Relaxed structures: Cu3AsSeS3

The S and Se atoms of Cu3AsSeS3 were arranged in different patterns on the sites that they share. All patterns used one cell of 16 atoms with 8 of these sites, and the atoms and the lattice relaxed.

Cu3AsSeS3 (Ama2), relaxed in PBEsol (GPAW):
{"group": "Ama2", "cell": {"a": 7.478, "b": 7.562, "c": 10.597}, "sites": [["As", "4b", 0.25, 0.2475, 0.2671], ["Cu", "4a", 0, 0, 0.0181], ["Cu", "4a", 0, 0, 0.5017], ["Cu", "4b", 0.25, 0.2663, 0.7732], ["S", "4b", 0.25, 0.4991, 0.6393], ["S", "8c", 0.0007, 0.2464, 0.8949], ["Se", "4b", 0.25, 0.0104, 0.638]]}

Cu3AsSeS3 (Aem2), relaxed in PBEsol (GPAW):
{"group": "Aem2", "cell": {"a": 7.555, "b": 7.481, "c": 10.594}, "sites": [["As", "4c", 0.2562, 0.25, 0.2643], ["Cu", "4a", 0, 0, 0.0318], ["Cu", "4b", 0.5, 0, 0.0122], ["Cu", "4c", 0.264, 0.25, 0.759], ["S", "4c", 0.4991, 0.25, 0.8919], ["S", "8d", 0.2565, 0.0008, 0.6368], ["Se", "4c", 0.0088, 0.25, 0.8945]]}

Cu3AsSeS3 (Amm2), relaxed in PBEsol (GPAW):
{"group": "Amm2", "cell": {"a": 7.49, "b": 7.551, "c": 10.59}, "sites": [["As", "2a", 0, 0, 0.5044], ["As", "2b", 0.5, 0, 0.9963], ["Cu", "2a", 0, 0, 0.0031], ["Cu", "2b", 0.5, 0, 0.4872], ["Cu", "8f", 0.2366, 0.2489, 0.7579], ["S", "4c", 0.2438, 0, 0.8741], ["S", "4c", 0.246, 0, 0.3722], ["S", "4d", 0, 0.2462, 0.1275], ["Se", "4e", 0.5, 0.243, 0.6315]]}
